Relaxed structures: Ga3AlN3P

The N and P atoms of Ga3AlN3P were arranged in different patterns on the sites that they share. All patterns used one cell of 16 atoms with 8 of these sites, and the atoms and the lattice relaxed.

Ga3AlN3P (R3m), relaxed in r2SCAN (VASP):
{"group": "R3m", "cell": {"a": 6.663, "c": 8.232}, "sites": [["Al", "3a", 0, 0, 0.0242], ["Ga", "9b", 0.0248, 0.5124, 0.9928], ["N", "9b", 0.0087, 0.5043, 0.7482], ["P", "3a", 0, 0, 0.7529]]}

Ga3AlN3P (R3m), relaxed in PBEsol (VASP):
{"group": "R3m", "cell": {"a": 6.658, "c": 8.215}, "sites": [["Al", "3a", 0, 0, 0.0246], ["Ga", "9b", 0.0255, 0.5127, 0.9928], ["N", "9b", 0.0075, 0.5038, 0.7481], ["P", "3a", 0, 0, 0.7526]]}

Ga3AlN3P (R3m), Cm order with 50% unlike pairs, relaxed in r2SCAN (VASP):
{"group": "R3m", "cell": {"a": 6.663, "c": 8.232}, "sites": [["Al", "3a", 0, 0, 0.0242], ["Ga", "9b", 0.0249, 0.5124, 0.9928], ["N", "9b", 0.0087, 0.5043, 0.7482], ["P", "3a", 0, 0, 0.7529]]}

Ga3AlN3P (R3m), Cm order with 50% unlike pairs, relaxed in PBEsol (VASP):
{"group": "R3m", "cell": {"a": 6.658, "c": 8.215}, "sites": [["Al", "3a", 0, 0, 0.0246], ["Ga", "9b", 0.0255, 0.5127, 0.9928], ["N", "9b", 0.0075, 0.5038, 0.7481], ["P", "3a", 0, 0, 0.7526]]}

Ga3AlN3P (Imm2), Cm order with 42% unlike pairs, relaxed in PBEsol (VASP):
{"group": "Imm2", "cell": {"a": 6.664, "b": 6.702, "c": 9.45}, "sites": [["Al", "2a", 0, 0, 0.5013], ["Al", "2a", 0, 0, 0.9698], ["Ga", "2b", 0, 0.5, 0.0016], ["Ga", "2b", 0, 0.5, 0.4784], ["Ga", "8e", 0.2489, 0.271, 0.2602], ["N", "4c", 0.2452, 0, 0.6237], ["N", "4d", 0, 0.2451, 0.3779], ["N", "4d", 0, 0.2461, 0.8759], ["P", "4c", 0.2456, 0, 0.1265]]}

Ga3AlN3P (Ima2), relaxed in PBEsol (VASP):
{"group": "Ima2", "cell": {"a": 6.665, "b": 6.736, "c": 9.401}, "sites": [["Al", "4b", 0.25, 0.2235, 0.2634], ["Ga", "4a", 0, 0, 0.001], ["Ga", "4a", 0, 0, 0.4765], ["Ga", "4b", 0.25, 0.7296, 0.7593], ["N", "4b", 0.25, 0.0054, 0.1289], ["N", "8c", 0.0048, 0.2496, 0.8714], ["P", "4b", 0.25, 0.0028, 0.6281]]}
